Relaxed structures: Ba2Sr2Cu

In Ba2Sr2Cu, every Cu atom was replaced by Zn, Pd or Ag. Each began in the structure of Ba2Sr2Cu, and the atoms and the lattice relaxed within its symmetry.

Ba2Sr2Cu (P4/mmm), relaxed in LDA (GPAW):
{"group": "P4/mmm", "cell": {"a": 6.02, "c": 6.133}, "sites": [["Ba", "1a", 0, 0, 0], ["Ba", "1c", 0.5, 0.5, 0], ["Cu", "1b", 0, 0, 0.5], ["Sr", "2e", 0, 0.5, 0.5]]}

Ba2Sr2Cu (P4/mmm), relaxed in rMS-RPBEl (VASP):
{"group": "P4/mmm", "cell": {"a": 6.376, "c": 6.477}, "sites": [["Ba", "1a", 0, 0, 0], ["Ba", "1c", 0.5, 0.5, 0], ["Cu", "1b", 0, 0, 0.5], ["Sr", "2e", 0, 0.5, 0.5]]}

Ba2Sr2Zn (P4/mmm), relaxed in PBEsol (our DFT code):
{"group": "P4/mmm", "cell": {"a": 6.285, "c": 6.314}, "sites": [["Ba", "1a", 0, 0, 0], ["Ba", "1c", 0.5, 0.5, 0], ["Sr", "2e", 0, 0.5, 0.5], ["Zn", "1b", 0, 0, 0.5]]}

Ba2Sr2Zn (P4/mmm), relaxed in LDA (GPAW):
{"group": "P4/mmm", "cell": {"a": 6.165, "c": 6.216}, "sites": [["Ba", "1a", 0, 0, 0], ["Ba", "1c", 0.5, 0.5, 0], ["Sr", "2e", 0, 0.5, 0.5], ["Zn", "1b", 0, 0, 0.5]]}

Ba2Sr2Zn (P4/mmm), relaxed in rMS-RPBEl (VASP):
{"group": "P4/mmm", "cell": {"a": 6.526, "c": 6.556}, "sites": [["Ba", "1a", 0, 0, 0], ["Ba", "1c", 0.5, 0.5, 0], ["Sr", "2e", 0, 0.5, 0.5], ["Zn", "1b", 0, 0, 0.5]]}

Ba2Sr2Zn (P4/mmm), relaxed in AM05 (SIESTA):
{"group": "P4/mmm", "cell": {"a": 6.118, "c": 6.175}, "sites": [["Ba", "1a", 0, 0, 0], ["Ba", "1c", 0.5, 0.5, 0], ["Sr", "2e", 0, 0.5, 0.5], ["Zn", "1b", 0, 0, 0.5]]}

Ba2Sr2Pd (P4/mmm), relaxed in PBEsol (our DFT code):
{"group": "P4/mmm", "cell": {"a": 6.085, "c": 6.178}, "sites": [["Ba", "1a", 0, 0, 0], ["Ba", "1c", 0.5, 0.5, 0], ["Pd", "1b", 0, 0, 0.5], ["Sr", "2e", 0, 0.5, 0.5]]}

Ba2Sr2Pd (P4/mmm), relaxed in rMS-RPBEl (VASP):
{"group": "P4/mmm", "cell": {"a": 6.318, "c": 6.38}, "sites": [["Ba", "1a", 0, 0, 0], ["Ba", "1c", 0.5, 0.5, 0], ["Pd", "1b", 0, 0, 0.5], ["Sr", "2e", 0, 0.5, 0.5]]}

Ba2Sr2Pd (P4/mmm), relaxed in AM05 (SIESTA):
{"group": "P4/mmm", "cell": {"a": 5.982, "c": 6.145}, "sites": [["Ba", "1a", 0, 0, 0], ["Ba", "1c", 0.5, 0.5, 0], ["Pd", "1b", 0, 0, 0.5], ["Sr", "2e", 0, 0.5, 0.5]]}

Ba2Sr2Ag (P4/mmm), relaxed in PBEsol (our DFT code):
{"group": "P4/mmm", "cell": {"a": 6.253, "c": 6.406}, "sites": [["Ag", "1b", 0, 0, 0.5], ["Ba", "1a", 0, 0, 0], ["Ba", "1c", 0.5, 0.5, 0], ["Sr", "2e", 0, 0.5, 0.5]]}

Ba2Sr2Ag (P4/mmm), relaxed in LDA (GPAW):
{"group": "P4/mmm", "cell": {"a": 6.144, "c": 6.3}, "sites": [["Ag", "1b", 0, 0, 0.5], ["Ba", "1a", 0, 0, 0], ["Ba", "1c", 0.5, 0.5, 0], ["Sr", "2e", 0, 0.5, 0.5]]}

Ba2Sr2Ag (P4/mmm), relaxed in rMS-RPBEl (VASP):
{"group": "P4/mmm", "cell": {"a": 6.492, "c": 6.637}, "sites": [["Ag", "1b", 0, 0, 0.5], ["Ba", "1a", 0, 0, 0], ["Ba", "1c", 0.5, 0.5, 0], ["Sr", "2e", 0, 0.5, 0.5]]}

Ba2Sr2Ag (P4/mmm), relaxed in AM05 (SIESTA):
{"group": "P4/mmm", "cell": {"a": 6.128, "c": 6.351}, "sites": [["Ag", "1b", 0, 0, 0.5], ["Ba", "1a", 0, 0, 0], ["Ba", "1c", 0.5, 0.5, 0], ["Sr", "2e", 0, 0.5, 0.5]]}

Ba2Sr2Ag (P4/mmm), held on the lattice of Ba2Sr2Cu, relaxed in r2SCAN (our DFT code):
{"group": "P4/mmm", "cell": {"a": 6.271, "c": 6.407}, "sites": [["Ag", "1b", 0, 0, 0.5], ["Ba", "1a", 0, 0, 0], ["Ba", "1c", 0.5, 0.5, 0], ["Sr", "2e", 0, 0.5, 0.5]]}

Ba2Sr2Ag (P4/mmm), held on the lattice of Ba2Sr2Cu, relaxed in PBEsol (our DFT code):
{"group": "P4/mmm", "cell": {"a": 6.127, "c": 6.242}, "sites": [["Ag", "1b", 0, 0, 0.5], ["Ba", "1a", 0, 0, 0], ["Ba", "1c", 0.5, 0.5, 0], ["Sr", "2e", 0, 0.5, 0.5]]}

Ba2Sr2Ag (P4/mmm), held on the lattice of Ba2Sr2Cu, relaxed in LDA (GPAW):
{"group": "P4/mmm", "cell": {"a": 6.02, "c": 6.133}, "sites": [["Ag", "1b", 0, 0, 0.5], ["Ba", "1a", 0, 0, 0], ["Ba", "1c", 0.5, 0.5, 0], ["Sr", "2e", 0, 0.5, 0.5]]}

Ba2Sr2Ag (P4/mmm), held on the lattice of Ba2Sr2Cu, relaxed in rMS-RPBEl (VASP):
{"group": "P4/mmm", "cell": {"a": 6.377, "c": 6.478}, "sites": [["Ag", "1b", 0, 0, 0.5], ["Ba", "1a", 0, 0, 0], ["Ba", "1c", 0.5, 0.5, 0], ["Sr", "2e", 0, 0.5, 0.5]]}

Ba2Sr2Ag (P4/mmm), held on the lattice of Ba2Sr2Cu, relaxed in AM05 (SIESTA):
{"group": "P4/mmm", "cell": {"a": 5.989, "c": 6.187}, "sites": [["Ag", "1b", 0, 0, 0.5], ["Ba", "1a", 0, 0, 0], ["Ba", "1c", 0.5, 0.5, 0], ["Sr", "2e", 0, 0.5, 0.5]]}
